Crystal record: Ba4Sr2AlGaO2 (I4/mmm)

Ba4Sr2AlGaO2 was derived from Ba2SrInO (P4/mmm) by replacing In by Al, then replacing 50% of the Al by Ga in an ordered pattern.

Structure relaxed by r2SCAN in our DFT code. Relaxed separately: the hybrid HSE06 (our DFT code), PBEsol (our DFT code) and the machine-learned potential SevenNet-l3i5.

Computing times, on virtual CPUs of a shared AMD EPYC server
Method | k-points | One run
r2SCAN (our DFT code) | 5×5×5 | 46 s on 1 CPU
r2SCAN (VASP) | 5×5×5 | not given
PBEsol (our DFT code) | 5×5×5 | 22 s on 1 CPU
TPSS (VASP) | 5×5×5 | not given
HSE06 (our DFT code) | 5×5×5 | 35 s on 6 CPUs
HISS (our DFT code) | 5×5×5 | 35 s on 6 CPUs
SevenNet-l3i5 | n/a | under 1 s on 1 CPU
One run is the wall time to compute the 10-atom cell from scratch, at fixed geometry with those k-points, plus any analysis of its bands, orbitals and charges, which differs between methods.

A machine-learned potential finds that this structure, once disturbed, distorts and gains at least 9 meV per atom. HSE06 tends to make a metal's bands too wide and its moments too large, so a GGA is often nearer to measurement. The density of states is a broadened average over interpolated bands, and can be 20% or more from the value at the Fermi level itself.

The crystal is tetragonal (I4/mmm). Its primitive cell in POSCAR format:
Ba4Sr2AlGaO2
1.0
5.5183 0 5.0458
0 5.5183 5.0458
-5.5183 0 5.0458
O Sr Ga Al Ba
2 2 1 1 4
Direct
0.25 0 0.25
0.75 0 0.75
0 0 0
0.5 0 0.5
0 0.5 0.5
0.5 0.5 0
0 0.5 0
0.5 0.5 0.5
0.5 0 0
0 0 0.5

At 0 K, PBEsol finds it unstable, with imaginary vibration at the zone centre (down to 36i cm⁻¹).

Property | r2SCAN | HSE06 | PBEsol | SevenNet-l3i5
Formation energy (eV/atom) | −1.265 | −1.150 | −1.176 | −1.145
Volume per atom (Å³) | 30.73 | 30.90 | 29.40 | 31.84
Bulk modulus (GPa) | 37 | 35 | 38 | 29
Density of states within 0.4 eV of E_F (states/eV per atom) | 0.65 | 0.51 | 0.68 | n/a
Shear modulus (GPa) | 22 | 22 | 22 | 16
Debye temperature from elasticity (K) | 228 | 232 | 229 | 196

It has no band gap in r2SCAN. It has none in HSE06 or HISS either.